Relaxed structures: FeAl

Films of FeAl with (001) faces were cut to different thicknesses. Each has the bulk's composition, and bare surfaces. Indices refer to the conventional cell of the ordered crystal (Imma). On the cubic axes of the simpler crystal in which Al and Fe aren't told apart, (001) is of the type {110}. The in-plane lattice was held at the bulk's, and all atoms relaxed.

FeAl (Imma), spin-polarized, relaxed in r2SCAN:
{"group": "Imma", "cell": {"a": 3.134, "b": 4.011, "c": 8.094}, "sites": [["Al", "4e", 0, 0.25, 0.614], ["Fe", "4e", 0, 0.25, 0.1379]]}

FeAl (Imma), spin-polarized, relaxed in r2SCAN+rVV10:
{"group": "Imma", "cell": {"a": 3.125, "b": 4.003, "c": 8.079}, "sites": [["Al", "4e", 0, 0.25, 0.3859], ["Fe", "4e", 0, 0.25, 0.8621]]}

The (001) surface of FeAl (Imma), 4.1 Å film, spin-polarized, relaxed in r2SCAN:
4
Lattice="4.0115 0 0 0 3.1341 0 0 0 15.2519" pbc="T T F"
Al 3.009 1.567 6.504
Fe 1.003 0 6.74
Fe 1.003 1.567 8.511
Al 3.009 0 8.748

The (001) surface of FeAl (Imma), 4.1 Å film, spin-polarized, relaxed in PBEsol:
4
Lattice="3.9832 0 0 0 2.9965 0 0 0 15.2519" pbc="T T F"
Al 2.987 1.498 6.445
Fe 0.996 0 6.762
Fe 0.996 1.498 8.49
Al 2.987 0 8.807

The (001) surface of FeAl (Imma), 8.2 Å film, spin-polarized, relaxed in r2SCAN:
8
Lattice="4.0115 0 0 0 3.1341 0 0 0 19.339" pbc="T T F"
Al 3.009 1.567 6.484
Fe 1.003 0 6.809
Fe 1.003 1.567 8.604
Al 3.009 0 8.72
Al 1.003 0 10.619
Fe 3.009 1.567 10.735
Fe 3.009 0 12.53
Al 1.003 1.567 12.855

The (001) surface of FeAl (Imma), 8.2 Å film, spin-polarized, relaxed in PBEsol:
8
Lattice="3.9832 0 0 0 2.9965 0 0 0 19.339" pbc="T T F"
Al 2.987 1.498 6.357
Fe 0.996 0 6.866
Al 2.987 0 8.649
Fe 0.996 1.498 8.692
Fe 2.987 1.498 10.647
Al 0.996 0 10.69
Fe 2.987 0 12.473
Al 0.996 1.498 12.982

The (001) surface of FeAl (Imma), 12.3 Å film, spin-polarized, relaxed in r2SCAN:
12
Lattice="4.0115 0 0 0 3.1341 0 0 0 23.4261" pbc="T T F"
Al 3.009 1.567 6.511
Fe 1.003 0 6.803
Fe 1.003 1.567 8.59
Al 3.009 0 8.752
Al 1.003 0 10.613
Fe 3.009 1.567 10.805
Fe 3.009 0 12.621
Al 1.003 1.567 12.813
Al 3.009 1.567 14.674
Fe 1.003 0 14.836
Fe 1.003 1.567 16.624
Al 3.009 0 16.915

The (001) surface of FeAl (Imma), 12.3 Å film, spin-polarized, relaxed in PBEsol:
12
Lattice="3.9832 0 0 0 2.9965 0 0 0 23.4261" pbc="T T F"
Al 2.987 1.498 6.437
Fe 0.996 0 6.78
Fe 0.996 1.498 8.558
Al 2.987 0 8.739
Al 0.996 0 10.592
Fe 2.987 1.498 10.791
Fe 2.987 0 12.635
Al 0.996 1.498 12.834
Al 2.987 1.498 14.687
Fe 0.996 0 14.868
Fe 0.996 1.498 16.647
Al 2.987 0 16.989

The (001) surface of FeAl (Imma), 16.3 Å film, spin-polarized, relaxed in r2SCAN:
16
Lattice="4.0115 0 0 0 3.1341 0 0 0 27.5132" pbc="T T F"
Al 3.009 1.567 6.512
Fe 1.003 0 6.818
Fe 1.003 1.567 8.62
Al 3.009 0 8.745
Al 1.003 0 10.638
Fe 3.009 1.567 10.774
Fe 3.009 0 12.575
Al 1.003 1.567 12.85
Al 3.009 1.567 14.663
Fe 1.003 0 14.938
Fe 1.003 1.567 16.74
Al 3.009 0 16.875
Al 1.003 0 18.769
Fe 3.009 1.567 18.893
Fe 3.009 0 20.695
Al 1.003 1.567 21.001

The (001) surface of FeAl (Imma), 16.3 Å film, spin-polarized, relaxed in PBEsol:
16
Lattice="3.9832 0 0 0 2.9965 0 0 0 27.5132" pbc="T T F"
Al 2.987 1.498 6.414
Fe 0.996 0 6.817
Fe 0.996 1.498 8.6
Al 2.987 0 8.719
Al 0.996 0 10.621
Fe 2.987 1.498 10.751
Fe 2.987 0 12.598
Al 0.996 1.498 12.862
Al 2.987 1.498 14.651
Fe 0.996 0 14.915
Fe 0.996 1.498 16.762
Al 2.987 0 16.892
Al 0.996 0 18.794
Fe 2.987 1.498 18.913
Fe 2.987 0 20.696
Al 0.996 1.498 21.099

The (001) surface of FeAl (Imma), 16.3 Å film, spin-polarized, relaxed in r2SCAN+rVV10:
16
Lattice="4.0033 0 0 0 3.1257 0 0 0 27.5132" pbc="T T F"
Al 3.002 1.563 6.519
Fe 1.001 0 6.836
Fe 1.001 1.563 8.636
Al 3.002 0 8.755
Al 1.001 0 10.649
Fe 3.002 1.563 10.781
Fe 3.002 0 12.584
Al 1.001 1.563 12.852
Al 3.002 1.563 14.661
Fe 1.001 0 14.929
Fe 1.001 1.563 16.732
Al 3.002 0 16.864
Al 1.001 0 18.759
Fe 3.002 1.563 18.877
Fe 3.002 0 20.677
Al 1.001 1.563 20.994
